Relaxed structures: MgCd3Te4

In MgCd3Te4, one Cd atom in 12 (site 2 of 3) was replaced by Ga or In. All runs used one cell of 32 atoms, in which the atoms and the lattice relaxed.

MgCd3Te4 (R3m), relaxed in PBEsol:
{"group": "R3m", "cell": {"a": 4.584, "c": 44.791}, "sites": [["Cd", "3a", 0, 0, 0.5004], ["Cd", "3a", 0, 0, 0.75], ["Cd", "3a", 0, 0, 0.9997], ["Mg", "3a", 0, 0, 0.2496], ["Te", "3a", 0, 0, 0.0624], ["Te", "3a", 0, 0, 0.3119], ["Te", "3a", 0, 0, 0.5632], ["Te", "3a", 0, 0, 0.8127]]}

Ga substituting for Cd (site 2 of 3) in MgCd3Te4 (R3m), 1 in 12, spin-polarized, relaxed in PBEsol:
{"group": "R3m", "cell": {"a": 9.177, "c": 44.723}, "sites": [["Cd", "3a", 0, 0, 0.0004], ["Cd", "3a", 0, 0, 0.4994], ["Cd", "9b", 0.1668, 0.3335, 0.3335], ["Cd", "9b", 0.1669, 0.3338, 0.5832], ["Cd", "9b", 0.1673, 0.3347, 0.8331], ["Ga", "3a", 0, 0, 0.2511], ["Mg", "3a", 0, 0, 0.7505], ["Mg", "9b", 0.0001, 0.5001, 0.7503], ["Te", "3a", 0, 0, 0.1892], ["Te", "3a", 0, 0, 0.4365], ["Te", "3a", 0, 0, 0.688], ["Te", "3a", 0, 0, 0.9376], ["Te", "9b", 0.0002, 0.5001, 0.1871], ["Te", "9b", 0.0032, 0.5016, 0.9371], ["Te", "9b", 0.1668, 0.3336, 0.0212], ["Te", "9b", 0.167, 0.334, 0.7702]]}

In substituting for Cd (site 2 of 3) in MgCd3Te4 (R3m), 1 in 12, relaxed in PBEsol:
{"group": "R3m", "cell": {"a": 9.217, "c": 44.883}, "sites": [["Cd", "3a", 0, 0, 0.0007], ["Cd", "3a", 0, 0, 0.4994], ["Cd", "9b", 0.0017, 0.5008, 0.4992], ["Cd", "9b", 0.1674, 0.3348, 0.3346], ["Cd", "9b", 0.1683, 0.3366, 0.5827], ["In", "3a", 0, 0, 0.2509], ["Mg", "3a", 0, 0, 0.7509], ["Mg", "9b", 0.1668, 0.3336, 0.0836], ["Te", "3a", 0, 0, 0.1862], ["Te", "3a", 0, 0, 0.4365], ["Te", "3a", 0, 0, 0.6888], ["Te", "3a", 0, 0, 0.9378], ["Te", "9b", 0, 0.5, 0.6879], ["Te", "9b", 0.0001, 0.5, 0.1869], ["Te", "9b", 0.1669, 0.3339, 0.7698], ["Te", "9b", 0.1716, 0.3431, 0.2716]]}
